Relaxed structures from a DFT study of Re on Zr's site in ZrO2 (Pca21)

They can include metastable forms and reference structures, such as a clean host or a free molecule. Learned potentials proposed many of the starting structures, and made any amorphous part.

A periodic cell (O64ReZr31, charge -3), relaxed in r2SCAN:
96
Lattice="10.5722 0 0 5.2861 -10.1442 0 5.2861 0 -10.1948" pbc="T T T"
Zr 13.252 -6.393 -10.082
Re 11.163 -8.604 -9.773
O 14.642 -9.966 -8.979
O 19.962 -9.87 -8.981
O 9.358 -4.872 -8.956
O 12.005 -0.188 -8.965
O 17.293 -5.274 -8.931
O 11.996 -5.205 -8.87
O 14.643 -4.874 -8.906
O 6.699 -0.245 -8.89
O 16.544 -7.982 -8.358
O 5.999 -2.9 -8.361
O 11.312 -2.87 -8.381
O 8.644 -2.195 -8.39
O 13.942 -2.152 -8.362
O 8.593 -7.2 -8.303
O 13.89 -7.183 -8.212
Zr 18.385 -8.977 -7.716
O 11.1 -8.238 -7.729
Zr 10.441 -6.31 -7.673
Zr 15.724 -6.245 -7.657
Zr 7.784 -3.894 -7.679
Zr 13.093 -3.882 -7.65
Zr 10.414 -1.186 -7.704
Zr 5.138 -1.131 -7.712
Zr 13.046 -8.962 -7.639
O 9.182 -9.968 -6.41
O 14.497 -9.995 -6.424
O 6.531 -5.284 -6.367
O 11.844 -5.306 -6.359
O 9.186 -4.904 -6.403
O 14.477 -4.87 -6.359
O 11.846 -0.229 -6.442
O 6.57 -0.283 -6.348
O 9.902 -2.222 -5.862
O 7.279 -7.996 -5.846
O 15.2 -7.254 -5.819
O 7.268 -2.937 -5.811
O 12.534 -2.918 -5.816
O 4.607 -2.205 -5.829
O 9.905 -7.208 -5.701
O 12.622 -8.037 -5.635
Zr 10.784 -8.958 -5.158
Zr 16.048 -8.994 -5.189
Zr 13.415 -1.204 -5.151
Zr 8.112 -6.277 -5.108
Zr 13.43 -6.259 -5.079
Zr 5.477 -3.899 -5.091
Zr 10.753 -3.923 -5.105
Zr 8.13 -1.21 -5.122
O 9.372 -9.975 -3.886
O 14.662 -9.963 -3.891
O 11.988 -0.228 -3.91
O 6.756 -5.265 -3.801
O 12.017 -5.278 -3.814
O 9.378 -4.908 -3.83
O 14.681 -4.913 -3.813
O 6.726 -0.217 -3.83
O 5.99 -7.973 -3.41
O 8.63 -7.273 -3.272
O 5.995 -2.887 -3.273
O 11.278 -2.904 -3.273
O 3.35 -2.2 -3.297
O 8.655 -2.239 -3.322
O 11.242 -7.994 -3.223
O 13.931 -7.247 -3.218
Zr 7.726 -9.008 -2.639
Zr 13.06 -8.979 -2.582
Zr 5.132 -1.177 -2.584
Zr 5.177 -6.338 -2.502
Zr 10.377 -6.283 -2.531
Zr 7.796 -3.906 -2.527
Zr 13.053 -3.896 -2.549
Zr 10.417 -1.154 -2.536
O 14.302 -10.118 -1.43
O 1.281 -0.245 -1.357
O 9.146 -9.922 -1.327
O 11.798 -5.294 -1.276
O 3.863 -4.887 -1.287
O 9.145 -4.9 -1.273
O 6.455 -0.182 -1.293
O 6.484 -5.219 -1.24
O 7.162 -7.866 -1.009
O 4.561 -2.175 -0.751
O 12.523 -7.979 -0.708
O 4.63 -7.263 -0.719
O 9.828 -7.261 -0.653
O 1.946 -2.905 -0.723
O 7.223 -2.849 -0.739
O 9.884 -2.222 -0.721
Zr 2.764 -1.116 -0.062
Zr 10.732 -8.964 -0.038
Zr 13.446 -6.288 -0.024
Zr 5.441 -3.862 -0.014
Zr 10.734 -3.926 -0.014
Zr 8.128 -1.149 -0.039

A periodic cell (O128ReZr63, charge +3), relaxed in r2SCAN:
192
Lattice="0 10.1442 10.1948 0 10.1442 -10.1948 -10.5722 10.1442 0" pbc="T T T"
O -1.025 10.388 -9.011
O -3.87 15.03 -8.893
O -6.507 15.395 -8.899
O -1.939 13.029 -8.352
O -7.214 18.094 -8.357
Zr -0.121 8.915 -7.614
Zr -2.832 11.375 -7.583
Zr -5.462 14.029 -7.621
Zr -8.085 16.369 -7.641
O -1.425 10.313 -6.419
O -6.712 15.398 -6.351
O -9.335 20.099 -6.39
O -4.067 15.025 -6.349
O -0.731 12.989 -5.858
O -8.68 22.505 -5.914
O -0.699 7.952 -5.829
O -3.378 12.335 -5.805
O -6.008 13.016 -5.806
O -8.645 17.408 -5.834
O -3.347 17.402 -5.806
O -5.985 18.09 -5.808
Zr -2.49 8.961 -5.1
Zr -5.145 11.314 -5.076
Zr -7.767 14.021 -5.101
Zr -2.482 14.032 -5.086
Zr -10.402 16.402 -5.106
Zr -5.124 16.391 -5.078
Zr -7.754 19.087 -5.088
Zr -10.407 21.458 -5.102
O -1.21 5.271 -3.819
O -3.868 9.941 -3.807
O -6.517 10.331 -3.793
O -1.22 10.317 -3.837
O -9.156 15.017 -3.816
O -3.862 15.009 -3.801
O -6.506 15.379 -3.804
O -1.221 15.39 -3.815
O -9.143 20.088 -3.826
O -3.856 20.096 -3.806
O -6.493 20.456 -3.807
O -9.143 25.158 -3.818
O -1.932 7.933 -3.283
O -4.588 12.318 -3.254
O -7.238 13.013 -3.252
O -1.93 13.006 -3.278
O -9.851 17.385 -3.263
O -4.567 17.39 -3.255
O -7.207 18.076 -3.266
O -9.847 22.471 -3.302
O -7.205 23.14 -3.286
O -1.935 18.097 -3.244
Zr -0.126 3.926 -2.631
Zr -0.164 8.944 -2.555
Zr -8.061 11.328 -2.554
Zr -2.791 6.241 -2.523
Zr -5.446 8.939 -2.547
Zr -2.807 11.315 -2.541
Zr -5.444 14.02 -2.536
Zr -0.158 14.008 -2.546
Zr -8.076 16.396 -2.539
Zr -2.806 16.372 -2.542
Zr -5.432 19.095 -2.539
Zr -8.082 21.449 -2.542
O -1.406 5.085 -1.255
O -4.083 9.94 -1.254
O -6.771 10.279 -1.252
O -1.426 10.299 -1.267
O -4.073 15.017 -1.253
O -6.705 15.387 -1.252
O -1.424 15.389 -1.26
O -9.349 20.069 -1.258
O -4.017 20.09 -1.259
O -6.692 20.461 -1.255
O -9.352 25.171 -1.267
O -9.349 14.923 -1.244
O -8.667 27.596 -0.771
O -3.33 7.221 -0.698
O -5.979 7.932 -0.711
O -0.722 7.885 -0.749
O -3.37 12.331 -0.719
O -6.075 12.963 -0.741
O -0.711 13.004 -0.721
O -8.625 17.354 -0.701
O -3.343 17.398 -0.711
O -5.985 18.087 -0.719
O -0.719 18.098 -0.733
O -8.636 22.464 -0.729
O -3.294 22.483 -0.718
O -5.976 23.151 -0.711
O -0.607 2.608 -0.58
O -8.709 12.194 -0.571
Zr -5.127 6.238 0.01
Zr -7.712 8.89 0.042
Zr -2.475 8.942 0.01
Re -10.369 11.274 0.004
Zr -5.117 11.31 0.013
Zr -7.743 14.046 0.032
Zr -2.478 14.02 0.014
Zr -10.399 16.373 0.011
Zr -5.123 16.392 0.011
Zr -7.755 19.085 0.012
Zr -2.48 19.069 0
Zr -10.402 21.453 0.009
Zr -5.104 21.457 0.014
Zr -7.766 24.151 0.007
Zr -10.41 26.52 -0.012
Zr -2.561 3.905 0.067
O -9.136 10.006 1.224
O -1.222 5.242 1.288
O -3.841 9.949 1.293
O -6.474 10.31 1.303
O -1.201 10.311 1.289
O -9.159 14.985 1.305
O -3.855 15.031 1.297
O -6.511 15.371 1.279
O -1.212 15.415 1.288
O -9.125 20.088 1.306
O -3.774 20.139 1.298
O -6.466 20.455 1.293
O -9.149 25.169 1.276
O -9.933 12.255 1.645
O -4.573 7.254 1.836
O -1.923 7.95 1.842
O -4.576 12.331 1.825
O -7.242 13.011 1.833
O -1.927 13.025 1.84
O -9.865 17.387 1.824
O -4.554 17.418 1.816
O -7.205 18.077 1.835
O -1.914 18.154 1.829
O -9.859 22.467 1.839
O -4.573 22.499 1.821
O -7.225 23.162 1.844
O -9.835 27.56 1.797
Zr -0.179 3.899 2.565
Zr -2.804 6.274 2.573
Zr -5.414 8.949 2.571
Zr -0.148 8.952 2.569
Zr -8.036 11.303 2.557
Zr -2.79 11.322 2.555
Zr -5.433 14.023 2.569
Zr -0.158 14.021 2.553
Zr -8.094 16.393 2.561
Zr -2.797 16.407 2.551
Zr -5.436 19.093 2.571
Zr -8.087 21.462 2.572
O -1.412 5.236 3.823
O -4.057 9.957 3.844
O -6.704 10.326 3.841
O -1.417 10.335 3.849
O -9.365 15.022 3.835
O -4.06 15.033 3.838
O -6.711 15.391 3.835
O -1.422 15.4 3.833
O -4.081 20.11 3.847
O -6.719 20.458 3.849
O -9.345 25.168 3.828
O -9.359 20.092 3.877
O -0.714 7.946 4.393
O -3.347 12.335 4.385
O -6 13.006 4.372
O -0.693 13.03 4.411
O -8.641 17.398 4.372
O -3.352 17.411 4.366
O -5.994 18.09 4.389
O -8.641 22.46 4.408
Zr -2.48 8.965 5.102
Zr -5.116 11.322 5.113
Zr -7.767 14.019 5.093
Zr -2.48 14.031 5.101
Zr -10.411 16.387 5.096
Zr -5.119 16.394 5.114
Zr -7.771 19.085 5.114
Zr -10.412 21.471 5.129
O -1.22 10.316 6.415
O -3.844 15.017 6.398
O -6.499 15.384 6.383
O -9.138 20.073 6.465
O -4.544 12.33 6.936
O -9.859 17.389 6.911
O -4.559 17.385 6.945
O -7.203 18.071 6.921
O -1.884 13.019 6.96
O -9.843 22.47 6.978
Zr -0.19 8.896 7.63
Zr -2.804 11.339 7.642
Zr -8.082 16.375 7.635
Zr -5.45 14.022 7.653
O -6.719 15.389 8.937
O -1.329 10.412 9.004
O -4.08 15.014 8.951
O -9.498 20.186 9.032

A periodic cell (O128ReZr63, charge +1, atomic moments summing to 1.9 μB), relaxed in r2SCAN:
192
Lattice="0 10.1442 10.1948 0 10.1442 -10.1948 -10.5722 10.1442 0" pbc="T T T"
O -1.172 10.397 -8.96
O -9.186 20.13 -8.958
O -3.857 15.026 -8.913
O -6.506 15.406 -8.911
O -7.236 18.116 -8.365
O -1.947 13.051 -8.326
Zr -0.164 8.956 -7.654
Zr -2.813 11.344 -7.637
Zr -5.452 14.035 -7.641
Zr -8.093 16.395 -7.642
O -1.429 10.322 -6.389
O -4.069 15.03 -6.363
O -6.716 15.402 -6.361
O -9.35 20.102 -6.392
O -8.671 22.502 -5.899
O -0.706 7.955 -5.83
O -3.358 12.332 -5.814
O -6 13.025 -5.816
O -0.712 13.01 -5.844
O -8.64 17.404 -5.821
O -3.347 17.404 -5.816
O -5.991 18.095 -5.824
Zr -2.484 8.958 -5.102
Zr -5.131 11.326 -5.092
Zr -7.77 14.03 -5.096
Zr -2.482 14.031 -5.101
Zr -10.415 16.402 -5.093
Zr -5.122 16.396 -5.095
Zr -7.761 19.094 -5.101
Zr -10.413 21.464 -5.108
O -1.202 5.248 -3.801
O -3.86 9.952 -3.814
O -6.505 10.33 -3.811
O -1.217 10.325 -3.828
O -9.148 15.023 -3.806
O -3.857 15.024 -3.813
O -6.501 15.397 -3.814
O -1.218 15.401 -3.817
O -9.143 20.102 -3.832
O -3.853 20.107 -3.814
O -6.496 20.467 -3.821
O -9.145 25.167 -3.822
O -1.931 7.939 -3.281
O -4.583 12.331 -3.265
O -7.23 13.025 -3.261
O -1.929 13.018 -3.281
O -9.854 17.405 -3.269
O -4.57 17.405 -3.273
O -7.211 18.092 -3.275
O -9.852 22.481 -3.299
O -7.213 23.154 -3.293
O -1.933 18.108 -3.249
Zr -5.446 8.952 -2.552
Zr -0.166 8.953 -2.557
Zr -2.809 11.327 -2.552
Zr -0.16 14.026 -2.555
Zr -5.438 19.102 -2.552
Zr -8.086 21.466 -2.554
Zr -0.14 3.873 -2.545
Zr -2.794 6.242 -2.536
Zr -8.091 11.335 -2.549
Zr -5.449 14.03 -2.548
Zr -8.082 16.401 -2.547
Zr -2.806 16.396 -2.543
O -4.076 9.952 -1.265
O -6.736 10.309 -1.266
O -1.429 10.321 -1.272
O -9.354 15.011 -1.256
O -4.076 15.027 -1.263
O -6.713 15.395 -1.262
O -1.426 15.399 -1.266
O -9.355 20.094 -1.272
O -4.034 20.094 -1.271
O -6.699 20.472 -1.269
O -9.356 25.176 -1.27
O -1.417 5.176 -1.25
O -8.654 27.574 -0.752
O -3.343 7.246 -0.716
O -5.991 7.946 -0.714
O -0.718 7.927 -0.739
O -8.705 12.302 -0.701
O -3.366 12.34 -0.727
O -6.042 12.997 -0.733
O -0.715 13.018 -0.73
O -8.633 17.397 -0.716
O -3.345 17.409 -0.715
O -5.991 18.097 -0.727
O -0.713 18.105 -0.724
O -8.643 22.478 -0.736
O -3.348 22.473 -0.717
O -5.996 23.162 -0.724
O -0.683 2.761 -0.649
Zr -2.487 3.859 0.031
Zr -5.119 6.24 -0.003
Zr -7.749 8.935 0.004
Zr -2.483 8.954 -0.001
Re -10.364 11.299 0.027
Zr -5.124 11.323 -0.003
Zr -7.775 14.033 0.007
Zr -2.484 14.033 0
Zr -10.406 16.397 0.007
Zr -5.122 16.403 0.002
Zr -7.76 19.1 0.002
Zr -2.47 19.113 -0.008
Zr -10.411 21.468 -0.002
Zr -5.116 21.465 0
Zr -7.769 24.17 -0.002
Zr -10.412 26.541 -0.008
O -1.208 5.258 1.292
O -3.859 9.955 1.282
O -6.507 10.328 1.282
O -1.216 10.325 1.28
O -9.147 15.022 1.291
O -3.859 15.032 1.285
O -6.507 15.387 1.276
O -1.218 15.415 1.285
O -9.142 20.1 1.286
O -3.839 20.109 1.285
O -6.493 20.472 1.283
O -9.148 25.179 1.278
O -9.889 12.316 1.667
O -4.582 7.258 1.828
O -1.933 7.952 1.827
O -4.585 12.334 1.819
O -7.237 13.021 1.827
O -1.935 13.027 1.823
O -9.863 17.406 1.827
O -4.576 17.405 1.829
O -7.214 18.093 1.825
O -1.937 18.139 1.825
O -9.862 22.481 1.822
O -4.579 22.486 1.822
O -7.223 23.171 1.828
O -9.857 27.562 1.813
Zr -0.165 3.895 2.546
Zr -8.07 11.316 2.54
Zr -2.805 11.329 2.549
Zr -0.164 14.033 2.548
Zr -2.806 16.408 2.548
Zr -2.805 6.258 2.552
Zr -5.435 8.957 2.553
Zr -0.162 8.958 2.556
Zr -5.444 14.033 2.554
Zr -8.089 16.402 2.553
Zr -5.442 19.104 2.554
Zr -8.088 21.471 2.553
O -1.418 5.25 3.825
O -4.071 9.96 3.833
O -6.717 10.333 3.824
O -1.43 10.332 3.834
O -9.363 15.031 3.828
O -4.07 15.034 3.83
O -6.714 15.399 3.829
O -1.43 15.404 3.836
O -9.357 20.099 3.847
O -4.073 20.107 3.834
O -6.714 20.47 3.833
O -9.358 25.176 3.832
O -0.712 7.952 4.382
O -3.352 12.341 4.374
O -6.004 13.017 4.369
O -0.709 13.023 4.375
O -8.637 17.405 4.376
O -3.353 17.411 4.367
O -5.994 18.096 4.381
O -8.639 22.475 4.378
Zr -2.483 8.961 5.1
Zr -5.119 11.331 5.102
Zr -7.771 14.03 5.084
Zr -2.478 14.034 5.101
Zr -10.41 16.399 5.096
Zr -5.119 16.4 5.104
Zr -7.764 19.099 5.102
Zr -10.413 21.475 5.1
O -1.214 10.326 6.39
O -3.849 15.027 6.384
O -6.5 15.393 6.376
O -9.14 20.085 6.417
O -4.559 12.336 6.927
O -1.915 13.021 6.94
O -9.864 17.403 6.921
O -4.568 17.397 6.934
O -7.212 18.088 6.923
O -9.853 22.479 6.911
Zr -0.166 8.95 7.645
Zr -5.445 14.029 7.647
Zr -8.091 16.391 7.632
Zr -2.79 11.334 7.652
O -4.07 15.019 8.931
O -6.718 15.4 8.927
O -1.345 10.392 8.963
O -9.409 20.163 8.982

A periodic cell (O128ReZr63, charge -1, atomic moments summing to 2 μB), relaxed in r2SCAN:
192
Lattice="0 10.1442 10.1948 0 10.1442 -10.1948 -10.5722 10.1442 0" pbc="T T T"
O -1.144 10.365 -8.988
O -3.861 15.02 -8.928
O -6.5 15.397 -8.919
O -9.171 19.98 -8.866
O -7.222 18.088 -8.381
O -1.967 13.076 -8.31
Zr -0.184 8.955 -7.663
Zr -2.774 11.327 -7.674
Zr -5.443 14.027 -7.656
Zr -8.1 16.401 -7.643
O -1.423 10.329 -6.385
O -4.077 15.031 -6.371
O -6.718 15.396 -6.369
O -9.359 20.091 -6.358
O -0.715 7.944 -5.802
O -3.342 12.324 -5.821
O -5.989 13.024 -5.825
O -0.712 13.062 -5.754
O -8.638 17.395 -5.81
O -3.365 17.411 -5.837
O -6.005 18.098 -5.834
O -8.623 22.475 -5.782
Zr -2.477 8.956 -5.106
Zr -5.116 11.326 -5.115
Zr -7.771 14.029 -5.098
Zr -2.491 14.024 -5.089
Zr -10.417 16.386 -5.078
Zr -5.13 16.407 -5.106
Zr -7.782 19.116 -5.121
Zr -10.402 21.482 -5.117
O -1.197 5.231 -3.787
O -3.86 9.951 -3.823
O -6.498 10.327 -3.832
O -1.222 10.334 -3.833
O -9.131 15.024 -3.806
O -3.863 15.036 -3.82
O -6.499 15.404 -3.822
O -1.216 15.393 -3.808
O -9.156 20.1 -3.819
O -3.872 20.084 -3.829
O -6.516 20.482 -3.833
O -9.147 25.178 -3.803
O -1.939 7.945 -3.271
O -4.576 12.334 -3.282
O -7.209 13.023 -3.281
O -9.867 17.407 -3.267
O -4.584 17.407 -3.275
O -7.232 18.105 -3.283
O -1.916 18.065 -3.332
O -9.878 22.471 -3.261
O -7.234 23.178 -3.258
O -1.952 13.032 -3.247
Zr -5.444 8.952 -2.563
Zr -0.168 8.962 -2.563
Zr -8.105 11.327 -2.571
Zr -2.808 11.326 -2.557
Zr -5.442 14.034 -2.559
Zr -8.095 16.408 -2.56
Zr -2.797 16.407 -2.559
Zr -5.466 19.108 -2.56
Zr -8.104 21.471 -2.557
Zr -0.133 3.812 -2.477
Zr -2.788 6.229 -2.541
Zr -0.168 14.028 -2.548
O -1.598 20.298 -1.406
O -4.079 9.958 -1.276
O -6.718 10.334 -1.289
O -1.435 10.323 -1.28
O -4.066 15.027 -1.271
O -9.342 15.065 -1.264
O -6.699 15.421 -1.278
O -1.431 15.398 -1.264
O -9.375 20.101 -1.271
O -4.155 20.115 -1.266
O -6.749 20.475 -1.273
O -9.359 25.174 -1.262
O -1.418 5.211 -1.247
O -8.615 12.419 -0.81
O -3.348 7.254 -0.727
O -0.719 7.942 -0.733
O -5.994 7.952 -0.731
O -3.351 12.327 -0.722
O -5.982 13.042 -0.726
O -0.71 13.027 -0.717
O -8.643 17.413 -0.721
O -3.359 17.413 -0.746
O -6.008 18.095 -0.725
O -0.708 18.067 -0.72
O -8.642 22.479 -0.721
O -3.344 22.458 -0.717
O -5.995 23.173 -0.73
O -8.641 27.56 -0.724
O -0.609 2.828 -0.623
Zr -2.434 3.827 0.016
Zr -5.117 6.239 -0.013
Zr -7.756 8.964 -0.016
Zr -2.49 8.958 -0.009
Zr -5.133 11.336 -0.01
Zr -2.487 14.03 -0.007
Zr -7.75 14.075 -0.006
Zr -10.415 16.398 -0.002
Zr -5.115 16.409 -0.014
Zr -7.776 19.102 -0.007
Zr -2.482 19.121 -0.014
Zr -10.415 21.474 -0.009
Zr -5.139 21.477 -0.002
Zr -7.769 24.178 -0.006
Zr -10.414 26.544 0.008
Re -10.054 11.397 0.257
O -1.225 5.287 1.294
O -3.866 9.961 1.27
O -6.509 10.326 1.253
O -1.221 10.33 1.262
O -9.157 15.011 1.297
O -3.861 15.032 1.278
O -6.503 15.423 1.28
O -1.225 15.4 1.286
O -9.149 20.102 1.275
O -3.845 20.107 1.276
O -6.498 20.465 1.276
O -9.141 25.156 1.287
O -4.58 7.26 1.813
O -1.94 7.96 1.817
O -4.589 12.336 1.825
O -7.234 13.044 1.809
O -1.94 13.024 1.822
O -9.861 17.406 1.821
O -4.57 17.41 1.817
O -7.223 18.102 1.835
O -1.938 18.108 1.84
O -9.869 22.472 1.828
O -4.575 22.471 1.828
O -7.214 23.158 1.811
O -9.882 27.51 1.852
O -9.977 12.304 2.067
Zr -2.816 6.255 2.531
Zr -5.458 8.964 2.533
Zr -0.169 8.96 2.533
Zr -8.124 11.339 2.515
Zr -2.811 11.328 2.539
Zr -5.456 14.036 2.547
Zr -0.164 14.028 2.548
Zr -5.437 19.104 2.546
Zr -8.088 21.472 2.54
Zr -0.194 3.948 2.596
Zr -8.097 16.408 2.557
Zr -2.804 16.397 2.554
O -1.444 5.275 3.846
O -4.075 9.959 3.815
O -6.712 10.329 3.802
O -1.427 10.326 3.8
O -4.072 15.027 3.827
O -6.718 15.404 3.828
O -1.432 15.394 3.844
O -9.349 20.092 3.82
O -4.059 20.098 3.819
O -6.705 20.474 3.818
O -9.364 25.163 3.839
O -9.364 15.051 3.856
O -0.706 7.954 4.348
O -3.349 12.328 4.377
O -5.996 13.032 4.37
O -0.713 13.01 4.361
O -8.635 17.41 4.385
O -3.355 17.405 4.371
O -5.989 18.095 4.373
O -8.627 22.473 4.357
Zr -2.477 8.958 5.081
Zr -5.134 11.326 5.082
Zr -7.771 14.032 5.109
Zr -2.467 14.017 5.118
Zr -10.421 16.429 5.13
Zr -5.119 16.397 5.098
Zr -7.761 19.107 5.091
Zr -10.409 21.459 5.074
O -1.213 10.332 6.333
O -3.849 15.027 6.374
O -6.498 15.404 6.377
O -9.146 20.084 6.383
O -4.599 12.336 6.907
O -9.867 17.412 6.941
O -4.569 17.397 6.924
O -7.216 18.096 6.918
O -9.85 22.478 6.863
O -1.927 13.014 6.952
Zr -2.817 11.304 7.639
Zr -5.443 14.031 7.64
Zr -8.098 16.408 7.649
Zr -0.184 9.002 7.681
O -4.066 15.019 8.917
O -6.714 15.405 8.926
O -9.392 20.178 8.961

A periodic cell (O128ReZr63, charge -3), relaxed in r2SCAN:
192
Lattice="0 10.1442 10.1948 0 10.1442 -10.1948 -10.5722 10.1442 0" pbc="T T T"
O -1.19 10.364 -8.955
O -3.862 15.032 -8.932
O -6.495 15.417 -8.924
O -9.177 19.984 -8.855
O -7.214 18.107 -8.37
O -1.971 13.094 -8.296
Zr -0.192 9.002 -7.67
Zr -2.75 11.321 -7.693
Zr -5.432 14.041 -7.674
Zr -8.089 16.437 -7.64
O -1.413 10.341 -6.367
O -4.064 15.029 -6.374
O -6.707 15.401 -6.373
O -9.335 20.069 -6.335
O -5.972 13.026 -5.856
O -0.709 7.95 -5.794
O -3.319 12.327 -5.799
O -8.621 17.393 -5.795
O -3.352 17.404 -5.837
O -5.992 18.093 -5.825
O -0.696 13.098 -5.682
O -8.576 22.447 -5.659
Zr -2.464 8.965 -5.1
Zr -5.101 11.344 -5.12
Zr -7.763 14.032 -5.109
Zr -2.487 14.038 -5.08
Zr -10.403 16.394 -5.062
Zr -5.121 16.397 -5.102
Zr -7.767 19.119 -5.111
Zr -10.384 21.497 -5.121
O -6.485 10.308 -3.874
O -1.171 5.22 -3.787
O -3.848 9.964 -3.827
O -1.212 10.348 -3.829
O -9.093 15.031 -3.79
O -3.862 15.041 -3.806
O -6.485 15.397 -3.821
O -1.214 15.412 -3.809
O -9.151 20.104 -3.81
O -3.869 20.089 -3.831
O -6.511 20.491 -3.825
O -9.137 25.189 -3.789
O -7.169 12.993 -3.354
O -1.931 7.957 -3.268
O -4.577 12.334 -3.261
O -9.863 17.415 -3.259
O -4.586 17.414 -3.279
O -7.229 18.104 -3.266
O -1.931 18.074 -3.329
O -1.958 13.059 -3.217
O -9.892 22.469 -3.218
O -7.234 23.207 -3.217
Zr -8.111 11.298 -2.67
Zr -5.443 8.963 -2.565
Zr -0.155 8.973 -2.566
Zr -2.804 11.337 -2.56
Zr -5.465 19.109 -2.556
Zr -8.102 21.488 -2.562
Zr -2.772 6.235 -2.544
Zr -5.482 14.034 -2.522
Zr -0.162 14.048 -2.545
Zr -8.074 16.385 -2.515
Zr -2.805 16.422 -2.545
Zr -0.083 3.766 -2.436
O -1.586 20.315 -1.409
O -1.428 5.253 -1.256
O -4.057 9.957 -1.283
O -1.424 10.347 -1.282
O -6.69 10.401 -1.331
O -4.074 15.019 -1.259
O -6.713 15.389 -1.268
O -1.43 15.412 -1.265
O -9.365 20.116 -1.276
O -4.149 20.123 -1.268
O -6.742 20.487 -1.275
O -9.357 25.193 -1.25
O -9.371 15.101 -1.235
O -8.706 12.527 -1.138
O -3.345 7.274 -0.731
O -5.999 7.988 -0.747
O -0.71 7.969 -0.729
O -3.349 12.339 -0.716
O -6.024 13.025 -0.653
O -0.704 13.045 -0.708
O -8.645 17.438 -0.712
O -3.369 17.416 -0.737
O -6.008 18.094 -0.723
O -0.714 18.08 -0.725
O -8.632 22.49 -0.711
O -3.34 22.468 -0.718
O -5.984 23.195 -0.719
O -8.65 27.605 -0.729
O -0.624 2.9 -0.627
Zr -2.418 3.844 0.005
Zr -5.127 6.28 -0.02
Zr -2.478 8.972 -0.019
Zr -7.797 9.109 -0.026
Zr -5.119 11.328 -0.017
Zr -2.479 14.046 -0.008
Zr -10.42 16.409 0.003
Zr -5.151 16.38 -0.009
Zr -7.769 19.112 -0.008
Zr -2.47 19.135 -0.014
Zr -10.408 21.486 -0.016
Zr -5.13 21.491 -0.006
Zr -7.763 24.199 -0.008
Zr -10.394 26.578 0.015
Zr -7.874 13.861 0.132
Re -9.795 11.549 0.315
O -1.233 5.293 1.282
O -3.847 9.969 1.269
O -6.471 10.328 1.255
O -1.214 10.342 1.257
O -9.183 15.037 1.335
O -3.859 15.036 1.281
O -6.512 15.417 1.298
O -1.219 15.41 1.284
O -9.146 20.116 1.255
O -3.858 20.105 1.269
O -6.492 20.476 1.265
O -9.129 25.176 1.294
O -4.567 7.269 1.808
O -1.934 7.959 1.807
O -4.592 12.339 1.845
O -1.939 13.034 1.813
O -9.847 17.419 1.827
O -4.579 17.402 1.83
O -7.221 18.114 1.84
O -1.934 18.1 1.837
O -9.864 22.487 1.817
O -4.565 22.474 1.827
O -7.203 23.172 1.798
O -9.88 27.531 1.862
O -7.238 13.111 2.013
O -10.044 12.203 2.318
Zr -2.807 6.247 2.523
Zr -5.453 8.966 2.535
Zr -0.164 8.959 2.516
Zr -8.147 11.35 2.541
Zr -2.808 11.341 2.538
Zr -0.157 14.048 2.542
Zr -8.079 16.395 2.55
Zr -5.426 19.112 2.533
Zr -8.077 21.48 2.516
Zr -0.18 3.915 2.591
Zr -5.436 14.057 2.569
Zr -2.798 16.405 2.551
O -1.423 5.273 3.834
O -4.056 9.96 3.813
O -6.678 10.326 3.813
O -1.425 10.318 3.785
O -4.047 15.037 3.841
O -6.687 15.436 3.847
O -1.421 15.405 3.843
O -9.333 20.088 3.778
O -4.046 20.107 3.813
O -6.692 20.484 3.796
O -9.364 25.166 3.849
O -9.336 15.031 3.867
O -0.696 7.954 4.344
O -0.721 13.008 4.321
O -8.614 22.476 4.316
O -3.331 12.329 4.387
O -5.949 13.069 4.439
O -8.626 17.402 4.383
O -3.345 17.416 4.373
O -5.971 18.105 4.366
Zr -10.411 21.454 5.02
Zr -2.474 8.955 5.08
Zr -5.124 11.328 5.082
Zr -7.748 14.049 5.121
Zr -2.441 14.025 5.124
Zr -10.406 16.419 5.122
Zr -5.107 16.405 5.103
Zr -7.746 19.102 5.052
O -1.212 10.341 6.316
O -9.162 20.065 6.313
O -3.834 15.034 6.377
O -6.484 15.42 6.389
O -9.852 22.485 6.739
O -4.595 12.34 6.923
O -9.874 17.42 6.936
O -4.565 17.41 6.924
O -7.215 18.108 6.899
O -1.915 13.017 6.956
Zr -2.809 11.31 7.636
Zr -5.436 14.044 7.645
Zr -0.172 9.025 7.679
Zr -8.105 16.446 7.669
O -4.069 15.046 8.914
O -6.713 15.427 8.93
O -9.368 20.191 8.889
